Relaxed structures: Al6As5Sb

In Al6As5Sb, every Al atom was replaced by Ga or In. Each began in the structure of Al6As5Sb, and the atoms and the lattice relaxed within its symmetry.

Al6As5Sb (P3m1), relaxed in LDA (GPAW):
{"group": "P3m1", "cell": {"a": 4.04, "c": 19.806}, "sites": [["Al", "1a", 0, 0, 0.3423], ["Al", "1a", 0, 0, 0.8315], ["Al", "1b", "1/3", "2/3", 0.5054], ["Al", "1b", "1/3", "2/3", 0.9946], ["Al", "1c", "2/3", "1/3", 0.1572], ["Al", "1c", "2/3", "1/3", 0.6684], ["As", "1a", 0, 0, 0.7082], ["As", "1b", "1/3", "2/3", 0.382], ["As", "1b", "1/3", "2/3", 0.8712], ["As", "1c", "2/3", "1/3", 0.0341], ["As", "1c", "2/3", "1/3", 0.5451], ["Sb", "1a", 0, 0, 0.2099]]}

Ga6As5Sb (P3m1), relaxed in r2SCAN (our DFT code):
{"group": "P3m1", "cell": {"a": 4.064, "c": 19.902}, "sites": [["As", "1a", 0, 0, 0.7083], ["As", "1b", "1/3", "2/3", 0.3817], ["As", "1b", "1/3", "2/3", 0.8717], ["As", "1c", "2/3", "1/3", 0.035], ["As", "1c", "2/3", "1/3", 0.545], ["Ga", "1a", 0, 0, 0.3415], ["Ga", "1a", 0, 0, 0.8317], ["Ga", "1b", "1/3", "2/3", 0.5051], ["Ga", "1b", "1/3", "2/3", 0.9951], ["Ga", "1c", "2/3", "1/3", 0.1577], ["Ga", "1c", "2/3", "1/3", 0.6684], ["Sb", "1a", 0, 0, 0.2088]]}

Ga6As5Sb (P3m1), relaxed in PBEsol (our DFT code):
{"group": "P3m1", "cell": {"a": 4.058, "c": 19.893}, "sites": [["As", "1a", 0, 0, 0.7083], ["As", "1b", "1/3", "2/3", 0.3818], ["As", "1b", "1/3", "2/3", 0.8715], ["As", "1c", "2/3", "1/3", 0.0347], ["As", "1c", "2/3", "1/3", 0.5451], ["Ga", "1a", 0, 0, 0.342], ["Ga", "1a", 0, 0, 0.8316], ["Ga", "1b", "1/3", "2/3", 0.5053], ["Ga", "1b", "1/3", "2/3", 0.9948], ["Ga", "1c", "2/3", "1/3", 0.1572], ["Ga", "1c", "2/3", "1/3", 0.6685], ["Sb", "1a", 0, 0, 0.2092]]}

Ga6As5Sb (P3m1), relaxed in LDA (GPAW):
{"group": "P3m1", "cell": {"a": 4.034, "c": 19.771}, "sites": [["As", "1a", 0, 0, 0.7082], ["As", "1b", "1/3", "2/3", 0.3814], ["As", "1b", "1/3", "2/3", 0.8717], ["As", "1c", "2/3", "1/3", 0.0351], ["As", "1c", "2/3", "1/3", 0.5449], ["Ga", "1a", 0, 0, 0.3414], ["Ga", "1a", 0, 0, 0.8317], ["Ga", "1b", "1/3", "2/3", 0.505], ["Ga", "1b", "1/3", "2/3", 0.9951], ["Ga", "1c", "2/3", "1/3", 0.1579], ["Ga", "1c", "2/3", "1/3", 0.6684], ["Sb", "1a", 0, 0, 0.2092]]}

Ga6As5Sb (P3m1), relaxed in r2SCAN+D3(BJ) (VASP):
{"group": "P3m1", "cell": {"a": 4.044, "c": 19.808}, "sites": [["As", "1a", 0, 0, 0.7081], ["As", "1b", "1/3", "2/3", 0.3818], ["As", "1b", "1/3", "2/3", 0.8716], ["As", "1c", "2/3", "1/3", 0.035], ["As", "1c", "2/3", "1/3", 0.5448], ["Ga", "1a", 0, 0, 0.3418], ["Ga", "1a", 0, 0, 0.8315], ["Ga", "1b", "1/3", "2/3", 0.5051], ["Ga", "1b", "1/3", "2/3", 0.9952], ["Ga", "1c", "2/3", "1/3", 0.1578], ["Ga", "1c", "2/3", "1/3", 0.6681], ["Sb", "1a", 0, 0, 0.2091]]}

In6As5Sb (P3m1), relaxed in r2SCAN (our DFT code):
{"group": "P3m1", "cell": {"a": 4.373, "c": 21.453}, "sites": [["As", "1a", 0, 0, 0.7082], ["As", "1b", "1/3", "2/3", 0.3817], ["As", "1b", "1/3", "2/3", 0.8714], ["As", "1c", "2/3", "1/3", 0.0347], ["As", "1c", "2/3", "1/3", 0.545], ["In", "1a", 0, 0, 0.3419], ["In", "1a", 0, 0, 0.8316], ["In", "1b", "1/3", "2/3", 0.5053], ["In", "1b", "1/3", "2/3", 0.9947], ["In", "1c", "2/3", "1/3", 0.1573], ["In", "1c", "2/3", "1/3", 0.6685], ["Sb", "1a", 0, 0, 0.2097]]}

In6As5Sb (P3m1), relaxed in LDA (GPAW):
{"group": "P3m1", "cell": {"a": 4.305, "c": 21.103}, "sites": [["As", "1a", 0, 0, 0.7081], ["As", "1b", "1/3", "2/3", 0.3814], ["As", "1b", "1/3", "2/3", 0.8715], ["As", "1c", "2/3", "1/3", 0.0349], ["As", "1c", "2/3", "1/3", 0.5448], ["In", "1a", 0, 0, 0.3416], ["In", "1a", 0, 0, 0.8317], ["In", "1b", "1/3", "2/3", 0.5052], ["In", "1b", "1/3", "2/3", 0.995], ["In", "1c", "2/3", "1/3", 0.1577], ["In", "1c", "2/3", "1/3", 0.6684], ["Sb", "1a", 0, 0, 0.2098]]}

In6As5Sb (P3m1), relaxed in r2SCAN+D3(BJ) (VASP):
{"group": "P3m1", "cell": {"a": 4.352, "c": 21.352}, "sites": [["As", "1a", 0, 0, 0.7081], ["As", "1b", "1/3", "2/3", 0.3817], ["As", "1b", "1/3", "2/3", 0.8714], ["As", "1c", "2/3", "1/3", 0.0346], ["As", "1c", "2/3", "1/3", 0.5449], ["In", "1a", 0, 0, 0.3419], ["In", "1a", 0, 0, 0.8316], ["In", "1b", "1/3", "2/3", 0.5054], ["In", "1b", "1/3", "2/3", 0.9947], ["In", "1c", "2/3", "1/3", 0.1573], ["In", "1c", "2/3", "1/3", 0.6685], ["Sb", "1a", 0, 0, 0.2099]]}

Ga6As5Sb (P3m1), held on the lattice of Al6As5Sb, relaxed in r2SCAN (our DFT code):
{"group": "P3m1", "cell": {"a": 4.073, "c": 19.976}, "sites": [["As", "1a", 0, 0, 0.7084], ["As", "1b", "1/3", "2/3", 0.3818], ["As", "1b", "1/3", "2/3", 0.8717], ["As", "1c", "2/3", "1/3", 0.035], ["As", "1c", "2/3", "1/3", 0.5451], ["Ga", "1a", 0, 0, 0.3416], ["Ga", "1a", 0, 0, 0.8316], ["Ga", "1b", "1/3", "2/3", 0.5051], ["Ga", "1b", "1/3", "2/3", 0.995], ["Ga", "1c", "2/3", "1/3", 0.1576], ["Ga", "1c", "2/3", "1/3", 0.6684], ["Sb", "1a", 0, 0, 0.2088]]}

Ga6As5Sb (P3m1), held on the lattice of Al6As5Sb, relaxed in PBEsol (our DFT code):
{"group": "P3m1", "cell": {"a": 4.069, "c": 19.951}, "sites": [["As", "1a", 0, 0, 0.7083], ["As", "1b", "1/3", "2/3", 0.3818], ["As", "1b", "1/3", "2/3", 0.8716], ["As", "1c", "2/3", "1/3", 0.0348], ["As", "1c", "2/3", "1/3", 0.5451], ["Ga", "1a", 0, 0, 0.3419], ["Ga", "1a", 0, 0, 0.8316], ["Ga", "1b", "1/3", "2/3", 0.5053], ["Ga", "1b", "1/3", "2/3", 0.9948], ["Ga", "1c", "2/3", "1/3", 0.1572], ["Ga", "1c", "2/3", "1/3", 0.6685], ["Sb", "1a", 0, 0, 0.2091]]}

Ga6As5Sb (P3m1), held on the lattice of Al6As5Sb, relaxed in LDA (GPAW):
{"group": "P3m1", "cell": {"a": 4.04, "c": 19.806}, "sites": [["As", "1a", 0, 0, 0.7083], ["As", "1b", "1/3", "2/3", 0.3814], ["As", "1b", "1/3", "2/3", 0.8717], ["As", "1c", "2/3", "1/3", 0.0351], ["As", "1c", "2/3", "1/3", 0.5449], ["Ga", "1a", 0, 0, 0.3414], ["Ga", "1a", 0, 0, 0.8317], ["Ga", "1b", "1/3", "2/3", 0.505], ["Ga", "1b", "1/3", "2/3", 0.9951], ["Ga", "1c", "2/3", "1/3", 0.1579], ["Ga", "1c", "2/3", "1/3", 0.6684], ["Sb", "1a", 0, 0, 0.2092]]}

Ga6As5Sb (P3m1), held on the lattice of Al6As5Sb, relaxed in r2SCAN+D3(BJ) (VASP):
{"group": "P3m1", "cell": {"a": 4.053, "c": 19.89}, "sites": [["As", "1a", 0, 0, 0.7081], ["As", "1b", "1/3", "2/3", 0.3818], ["As", "1b", "1/3", "2/3", 0.8717], ["As", "1c", "2/3", "1/3", 0.0352], ["As", "1c", "2/3", "1/3", 0.5448], ["Ga", "1a", 0, 0, 0.3417], ["Ga", "1a", 0, 0, 0.8315], ["Ga", "1b", "1/3", "2/3", 0.505], ["Ga", "1b", "1/3", "2/3", 0.9952], ["Ga", "1c", "2/3", "1/3", 0.1579], ["Ga", "1c", "2/3", "1/3", 0.668], ["Sb", "1a", 0, 0, 0.2091]]}
